Relaxed structures: SnSi3

In SnSi3, a fraction x of the Si atoms was replaced by Pb. Every composition used one cell of 8 atoms with 6 of these sites, and the atoms and the lattice relaxed.

SnSi3 (R3m), relaxed in PBEsol (our DFT code):
{"group": "R3m", "cell": {"a": 4.034, "c": 39.725}, "sites": [["Si", "3a", 0, 0, 0.1315], ["Si", "3a", 0, 0, 0.1905], ["Si", "3a", 0, 0, 0.3754], ["Si", "3a", 0, 0, 0.6188], ["Si", "3a", 0, 0, 0.875], ["Si", "3a", 0, 0, 0.9344], ["Sn", "3a", 0, 0, 0.4402], ["Sn", "3a", 0, 0, 0.6841]]}

SnSi3 (R3m), relaxed in HISS (our DFT code):
{"group": "R3m", "cell": {"a": 4.026, "c": 39.605}, "sites": [["Si", "3a", 0, 0, 0.0656], ["Si", "3a", 0, 0, 0.125], ["Si", "3a", 0, 0, 0.3808], ["Si", "3a", 0, 0, 0.6246], ["Si", "3a", 0, 0, 0.8098], ["Si", "3a", 0, 0, 0.8689], ["Sn", "3a", 0, 0, 0.3155], ["Sn", "3a", 0, 0, 0.5598]]}

SnSi3 (R3m), relaxed in LDA (SIESTA):
{"group": "R3m", "cell": {"a": 4.019, "c": 39.569}, "sites": [["Si", "3a", 0, 0, 0.1315], ["Si", "3a", 0, 0, 0.1906], ["Si", "3a", 0, 0, 0.3754], ["Si", "3a", 0, 0, 0.6187], ["Si", "3a", 0, 0, 0.875], ["Si", "3a", 0, 0, 0.9344], ["Sn", "3a", 0, 0, 0.4402], ["Sn", "3a", 0, 0, 0.6841]]}

SnPbSi2 (R3m), unstable to distortion according to a learned potential, relaxed in r2SCAN (our DFT code):
{"group": "R3m", "cell": {"a": 4.277, "c": 42.988}, "sites": [["Pb", "3a", 0, 0, 0.3772], ["Pb", "3a", 0, 0, 0.8748], ["Si", "3a", 0, 0, 0.1314], ["Si", "3a", 0, 0, 0.1858], ["Si", "3a", 0, 0, 0.619], ["Si", "3a", 0, 0, 0.9375], ["Sn", "3a", 0, 0, 0.4448], ["Sn", "3a", 0, 0, 0.6794]]}

SnPbSi2 (R3m), unstable to distortion according to a learned potential, relaxed in HSE06 (our DFT code):
{"group": "R3m", "cell": {"a": 4.272, "c": 42.821}, "sites": [["Pb", "3a", 0, 0, 0.1253], ["Pb", "3a", 0, 0, 0.6228], ["Si", "3a", 0, 0, 0.0625], ["Si", "3a", 0, 0, 0.381], ["Si", "3a", 0, 0, 0.814], ["Si", "3a", 0, 0, 0.8687], ["Sn", "3a", 0, 0, 0.3204], ["Sn", "3a", 0, 0, 0.5553]]}

SnPbSi2 (R3m), unstable to distortion according to a learned potential, relaxed in LDA (SIESTA):
{"group": "R3m", "cell": {"a": 4.239, "c": 42.756}, "sites": [["Pb", "3a", 0, 0, 0.3775], ["Pb", "3a", 0, 0, 0.8752], ["Si", "3a", 0, 0, 0.1315], ["Si", "3a", 0, 0, 0.186], ["Si", "3a", 0, 0, 0.6183], ["Si", "3a", 0, 0, 0.9379], ["Sn", "3a", 0, 0, 0.4449], ["Sn", "3a", 0, 0, 0.6787]]}

SnPb2Si (R3m), relaxed in r2SCAN (our DFT code):
{"group": "R3m", "cell": {"a": 4.573, "c": 45.363}, "sites": [["Pb", "3a", 0, 0, 0.1249], ["Pb", "3a", 0, 0, 0.3804], ["Pb", "3a", 0, 0, 0.6244], ["Pb", "3a", 0, 0, 0.869], ["Si", "3a", 0, 0, 0.0652], ["Si", "3a", 0, 0, 0.8099], ["Sn", "3a", 0, 0, 0.3157], ["Sn", "3a", 0, 0, 0.5605]]}

SnPb2Si (R3m), relaxed in HISS (our DFT code):
{"group": "R3m", "cell": {"a": 4.531, "c": 44.681}, "sites": [["Pb", "3a", 0, 0, 0.1306], ["Pb", "3a", 0, 0, 0.3755], ["Pb", "3a", 0, 0, 0.6198], ["Pb", "3a", 0, 0, 0.875], ["Si", "3a", 0, 0, 0.19], ["Si", "3a", 0, 0, 0.9349], ["Sn", "3a", 0, 0, 0.4397], ["Sn", "3a", 0, 0, 0.6846]]}

SnPb2Si (R3m), relaxed in HSE06 (our DFT code):
{"group": "R3m", "cell": {"a": 4.563, "c": 45.169}, "sites": [["Pb", "3a", 0, 0, 0.1309], ["Pb", "3a", 0, 0, 0.3755], ["Pb", "3a", 0, 0, 0.6196], ["Pb", "3a", 0, 0, 0.8751], ["Si", "3a", 0, 0, 0.1901], ["Si", "3a", 0, 0, 0.9348], ["Sn", "3a", 0, 0, 0.4396], ["Sn", "3a", 0, 0, 0.6844]]}

SnPb2Si (R3m), relaxed in LDA (SIESTA):
{"group": "R3m", "cell": {"a": 4.535, "c": 44.912}, "sites": [["Pb", "3a", 0, 0, 0.1249], ["Pb", "3a", 0, 0, 0.3806], ["Pb", "3a", 0, 0, 0.6245], ["Pb", "3a", 0, 0, 0.8689], ["Si", "3a", 0, 0, 0.0651], ["Si", "3a", 0, 0, 0.8096], ["Sn", "3a", 0, 0, 0.316], ["Sn", "3a", 0, 0, 0.5605]]}

Sn2Pb5Si (R3m), unstable to distortion according to a learned potential, relaxed in PBEsol (our DFT code):
{"group": "R3m", "cell": {"a": 4.692, "c": 46.193}, "sites": [["Pb", "3a", 0, 0, 0.0681], ["Pb", "3a", 0, 0, 0.376], ["Pb", "3a", 0, 0, 0.6245], ["Pb", "3a", 0, 0, 0.8077], ["Pb", "3a", 0, 0, 0.8729], ["Si", "3a", 0, 0, 0.1259], ["Sn", "3a", 0, 0, 0.3133], ["Sn", "3a", 0, 0, 0.5615]]}

Sn2Pb5Si (R3m), unstable to distortion according to a learned potential, relaxed in r2SCAN (our DFT code):
{"group": "R3m", "cell": {"a": 4.714, "c": 46.517}, "sites": [["Pb", "3a", 0, 0, 0.0678], ["Pb", "3a", 0, 0, 0.3759], ["Pb", "3a", 0, 0, 0.6246], ["Pb", "3a", 0, 0, 0.8081], ["Pb", "3a", 0, 0, 0.8732], ["Si", "3a", 0, 0, 0.1254], ["Sn", "3a", 0, 0, 0.3133], ["Sn", "3a", 0, 0, 0.5617]]}

Sn2Pb5Si (R3m), unstable to distortion according to a learned potential, relaxed in HSE06 (our DFT code):
{"group": "R3m", "cell": {"a": 4.695, "c": 46.515}, "sites": [["Pb", "3a", 0, 0, 0.0677], ["Pb", "3a", 0, 0, 0.3758], ["Pb", "3a", 0, 0, 0.6245], ["Pb", "3a", 0, 0, 0.8085], ["Pb", "3a", 0, 0, 0.8733], ["Si", "3a", 0, 0, 0.1252], ["Sn", "3a", 0, 0, 0.3134], ["Sn", "3a", 0, 0, 0.5618]]}

Sn2Pb5Si (R3m), unstable to distortion according to a learned potential, relaxed in LDA (SIESTA):
{"group": "R3m", "cell": {"a": 4.663, "c": 46.031}, "sites": [["Pb", "3a", 0, 0, 0.1271], ["Pb", "3a", 0, 0, 0.192], ["Pb", "3a", 0, 0, 0.3755], ["Pb", "3a", 0, 0, 0.6241], ["Pb", "3a", 0, 0, 0.932], ["Si", "3a", 0, 0, 0.8741], ["Sn", "3a", 0, 0, 0.4384], ["Sn", "3a", 0, 0, 0.6867]]}

SnPb3 (R3m), unstable to distortion according to a learned potential, relaxed in PBEsol (our DFT code):
{"group": "R3m", "cell": {"a": 4.814, "c": 47.391}, "sites": [["Pb", "3a", 0, 0, 0.062], ["Pb", "3a", 0, 0, 0.1248], ["Pb", "3a", 0, 0, 0.3729], ["Pb", "3a", 0, 0, 0.625], ["Pb", "3a", 0, 0, 0.8137], ["Pb", "3a", 0, 0, 0.8769], ["Sn", "3a", 0, 0, 0.3115], ["Sn", "3a", 0, 0, 0.5633]]}

SnPb3 (R3m), unstable to distortion according to a learned potential, relaxed in r2SCAN (our DFT code):
{"group": "R3m", "cell": {"a": 4.843, "c": 47.639}, "sites": [["Pb", "3a", 0, 0, 0.0619], ["Pb", "3a", 0, 0, 0.1248], ["Pb", "3a", 0, 0, 0.373], ["Pb", "3a", 0, 0, 0.625], ["Pb", "3a", 0, 0, 0.8136], ["Pb", "3a", 0, 0, 0.8768], ["Sn", "3a", 0, 0, 0.3115], ["Sn", "3a", 0, 0, 0.5633]]}

SnPb3 (R3m), unstable to distortion according to a learned potential, relaxed in HISS (our DFT code):
{"group": "R3m", "cell": {"a": 4.793, "c": 47.147}, "sites": [["Pb", "3a", 0, 0, 0.1233], ["Pb", "3a", 0, 0, 0.1864], ["Pb", "3a", 0, 0, 0.375], ["Pb", "3a", 0, 0, 0.6269], ["Pb", "3a", 0, 0, 0.8752], ["Pb", "3a", 0, 0, 0.938], ["Sn", "3a", 0, 0, 0.4367], ["Sn", "3a", 0, 0, 0.6884]]}

SnPb3 (R3m), unstable to distortion according to a learned potential, relaxed in LDA (SIESTA):
{"group": "R3m", "cell": {"a": 4.784, "c": 47.108}, "sites": [["Pb", "3a", 0, 0, 0.062], ["Pb", "3a", 0, 0, 0.1248], ["Pb", "3a", 0, 0, 0.3729], ["Pb", "3a", 0, 0, 0.625], ["Pb", "3a", 0, 0, 0.8137], ["Pb", "3a", 0, 0, 0.8768], ["Sn", "3a", 0, 0, 0.3115], ["Sn", "3a", 0, 0, 0.5633]]}
